Computed properties of Ga2Al3As5 (Cm)

The starting structure is that of AlAs (F-43m), with 2/5 of the Al replaced by Ga in one ordered arrangement.

VASP relaxed the cell in r2SCAN, with PBE PAW potentials (Al, Ga_d, As), a 450 eV cutoff, Gaussian smearing of 0.02 eV. That geometry also served for the hybrid HSE06 (VASP). A copy was also relaxed with PBEsol (VASP).

Computing times, on virtual CPUs of a shared Intel Xeon server
Method | k-points | One run
r2SCAN (VASP) | 7×7×7 | 4.4 min on 4 CPUs
PBEsol (VASP) | 7×7×7 | 2.7 min on 1 CPU
HSE06 (VASP) | 4×4×4 | 6.4 min on 16 CPUs
One run is the wall time to compute the 10-atom cell from scratch, at fixed geometry with those k-points, plus any analysis of its bands, orbitals and charges, which differs between methods.

To within 0.02 Å, the relaxed crystal has the higher symmetry R3m. In a test of crystals so near a higher symmetry, about one in twenty had stopped over 1 meV per atom short of its minimum.

data_Ga2Al3As5
_symmetry_space_group_name_H-M 'Cm'
_symmetry_Int_Tables_number 8
_cell_length_a 6.95
_cell_length_b 4.013
_cell_length_c 16.533
_cell_angle_alpha 90
_cell_angle_beta 98.06
_cell_angle_gamma 90
loop_
_atom_site_label
_atom_site_fract_x
_atom_site_fract_y
_atom_site_fract_z
Al1 0.0002 0 0.0003
Al2 0.8001 0 0.4004
Al3 0.5999 0 0.8001
Ga1 0.4004 0 0.1998
Ga2 0.1995 0 0.5998
As1 0.35 0 0.0497
As2 0.7505 0 0.2502
As3 0.1499 0 0.4496
As4 0.5496 0 0.6501
As5 0.9499 0 0.8499

Property | Method and value
Band gap (eV) | r2SCAN gives 1.47, HSE06 gives 1.91, PBEsol gives 0.94
Formation energy (eV/atom) | r2SCAN gives −0.560, PBEsol gives −0.383
Volume per atom (Å³) | r2SCAN gives 22.83, PBEsol gives 22.84
Harmonic-mean electron mass (m_e) | r2SCAN gives 0.099, PBEsol gives 0.070
Harmonic-mean hole mass (m_e) | r2SCAN gives 0.20, PBEsol gives 0.15

In r2SCAN the gap is direct; the valence edge is mainly As p; the conduction edge is mainly Ga s and As s.

At 0 K, PBEsol finds no imaginary vibration at the zone centre.